Relaxed structures: TiMo

Films of TiMo were cut with (010) or (100) faces. Each has the bulk's composition, and bare surfaces. Indices refer to the conventional cell of the ordered crystal (Cmmm). On the cubic axes of the simpler crystal in which Ti and Mo aren't told apart, (010) is of the type {110} and (100) is of the type {100}. The in-plane lattice was held at the bulk's, and all atoms relaxed.

The (010) surface of TiMo (Cmmm), 11.5 Å film, relaxed in LDA (GPAW):
10
Lattice="4.1948 0 0 0 3.1048 0 0 0 22.2242" pbc="T T F"
Ti 2.097 0 6.521
Mo 0 1.552 6.679
Ti 2.097 1.552 8.771
Mo 0 0 8.861
Ti 2.097 0 11.112
Mo 0 1.552 11.112
Mo 0 0 13.363
Ti 2.097 1.552 13.453
Mo 0 1.552 15.545
Ti 2.097 0 15.704

The (100) surface of TiMo (Cmmm), 10.9 Å film, relaxed in LDA (GPAW):
14
Lattice="4.1948 0 0 0 4.5949 0 0 0 22.3098" pbc="T T F"
Ti 2.097 0 6.543
Mo 0 2.297 6.689
Mo 0 0 7.986
Ti 2.097 2.297 8.065
Ti 2.097 0 9.586
Mo 0 2.297 9.619
Mo 0 0 11.155
Ti 2.097 2.297 11.155
Ti 2.097 0 12.724
Mo 0 2.297 12.691
Ti 2.097 2.297 14.245
Mo 0 0 14.324
Mo 0 2.297 15.621
Ti 2.097 0 15.767
